Computed properties of Ce2CoO4 (I4/mmm)

Ce2CoO4 was modelled from Nd2CoO4 (I4/mmm) by replacing Nd by Ce.

Method
The geometry is from PBE (VASP, 520 eV cutoff) under symmetry constraints. Values from the machine-learned potential MACE-MPA-0 follow a separate relaxation.

Computing times, on virtual CPUs of a shared server
Method | k-points | One run
PBE (VASP) | 9×9×9 | 2.8 min on 6 CPUs
MACE-MPA-0 | n/a | under 1 s on 1 CPU
One run is the wall time to compute the 7-atom cell from scratch, at fixed geometry with those k-points, plus any analysis of its bands, orbitals and charges, which differs between methods.

A machine-learned potential finds that this structure, once disturbed, distorts and gains at least 114 meV per atom. The density of states is a broadened average over interpolated bands, and can be 20% or more from the value at the Fermi level itself. PBE often misses the gap of magnetic compounds like this one. PBE: Without U the 4f levels lie too near the Fermi level. The spins were started parallel, and another order may lie lower.

Structure
Tetragonal, I4/mmm (No. 139), with a = 3.818 Å, c = 12.255 Å
O 4e (0, 0, 0.1820), 4c (0, 1/2, 0)
Co 2a (0, 0, 0)
Ce 4e (0, 0, 0.3643)

Stability
At 0 K, MACE-MPA-0 finds it unstable, with imaginary vibration in a supercell of 56 atoms (down to 149i cm⁻¹).

Properties
Property | PBE | MACE-MPA-0
Formation energy (eV/atom) | −2.555 | n/a
Spin moment per atom (μB) | 0.41 | n/a
Volume per atom (Å³) | 12.76 | 13.27
Bulk modulus (GPa) | n/a | 136
Density of states at E_F (states/eV per atom) | 1.14 | n/a

It has no band gap in PBE, and the states at the Fermi level are mainly Ce f.